Relaxed structures: NaSbS2

In NaSbS2, every Sb atom was replaced by As or Bi. Each began in the structure of NaSbS2, and the atoms and the lattice relaxed within its symmetry.

NaSbS2 (Pm), relaxed in r2SCAN+rVV10 (VASP):
{"group": "Pm", "cell": {"a": 4.124, "b": 3.916, "c": 5.83, "beta": 91.89}, "sites": [["Na", "1a", 0.0007, 0, 0.0042], ["S", "1a", 0.952, 0, 0.5071], ["S", "1b", 0.5018, 0.5, 0.0423], ["Sb", "1b", 0.5418, 0.5, 0.449]]}

NaSbS2 (Pm), relaxed in WC (SIESTA):
{"group": "Pm", "cell": {"a": 4.032, "b": 3.957, "c": 5.805, "beta": 91.17}, "sites": [["Na", "1a", 0.9988, 0, 0.0016], ["S", "1a", 0.97, 0, 0.51], ["S", "1b", 0.4977, 0.5, 0.0379], ["Sb", "1b", 0.5298, 0.5, 0.453]]}

NaAsS2 (Pm), relaxed in r2SCAN+rVV10 (VASP):
{"group": "Pm", "cell": {"a": 4.171, "b": 3.659, "c": 5.758, "beta": 95.0}, "sites": [["As", "1b", 0.5679, 0.5, 0.433], ["Na", "1a", 0.9911, 0, 0.0056], ["S", "1a", 0.9393, 0, 0.5089], ["S", "1b", 0.4979, 0.5, 0.0551]]}

NaAsS2 (Pm), relaxed in WC (SIESTA):
{"group": "Pm", "cell": {"a": 4.046, "b": 3.723, "c": 5.831, "beta": 93.62}, "sites": [["As", "1b", 0.5575, 0.5, 0.4354], ["Na", "1a", 0.9933, 0, 0.0019], ["S", "1a", 0.948, 0, 0.5095], ["S", "1b", 0.4975, 0.5, 0.0558]]}

NaBiS2 (Pm), relaxed in r2SCAN+rVV10 (VASP):
{"group": "Pm", "cell": {"a": 4.037, "b": 4.038, "c": 5.8, "beta": 90.1}, "sites": [["Bi", "1b", 0.5036, 0.5, 0.4573], ["Na", "1a", 0.0007, 0, 0.005], ["S", "1a", 0.9987, 0, 0.5101], ["S", "1b", 0.5007, 0.5, 0.0302]]}

NaBiS2 (Pm), relaxed in WC (SIESTA):
{"group": "Pm", "cell": {"a": 4.05, "b": 4.051, "c": 5.747, "beta": 90.08}, "sites": [["Bi", "1b", 0.5012, 0.5, 0.4632], ["Na", "1a", 0.9989, 0, 0.0042], ["S", "1a", 0.9975, 0, 0.5127], ["S", "1b", 0.4987, 0.5, 0.0225]]}

NaAsS2 (Pm), held on the lattice of NaSbS2, relaxed in PBEsol (VASP):
{"group": "Pm", "cell": {"a": 4.031, "b": 3.921, "c": 5.811, "beta": 91.24}, "sites": [["As", "1b", 0.5549, 0.5, 0.4345], ["Na", "1a", 0.0105, 0, 0.0017], ["S", "1a", 0.9177, 0, 0.5053], ["S", "1b", 0.5133, 0.5, 0.0611]]}

NaAsS2 (Pm), held on the lattice of NaSbS2, relaxed in r2SCAN+rVV10 (VASP):
{"group": "Pm", "cell": {"a": 4.108, "b": 3.92, "c": 5.827, "beta": 91.75}, "sites": [["As", "1b", 0.5613, 0.5, 0.4314], ["Na", "1a", 0.005, 0, 0.0063], ["S", "1a", 0.9169, 0, 0.5044], ["S", "1b", 0.5131, 0.5, 0.0606]]}

NaAsS2 (Pm), held on the lattice of NaSbS2, relaxed in WC (SIESTA):
{"group": "Pm", "cell": {"a": 4.033, "b": 3.955, "c": 5.812, "beta": 91.25}, "sites": [["As", "1b", 0.552, 0.5, 0.4356], ["Na", "1a", 0.0097, 0, 0.0033], ["S", "1a", 0.9235, 0, 0.5071], ["S", "1b", 0.5111, 0.5, 0.0566]]}
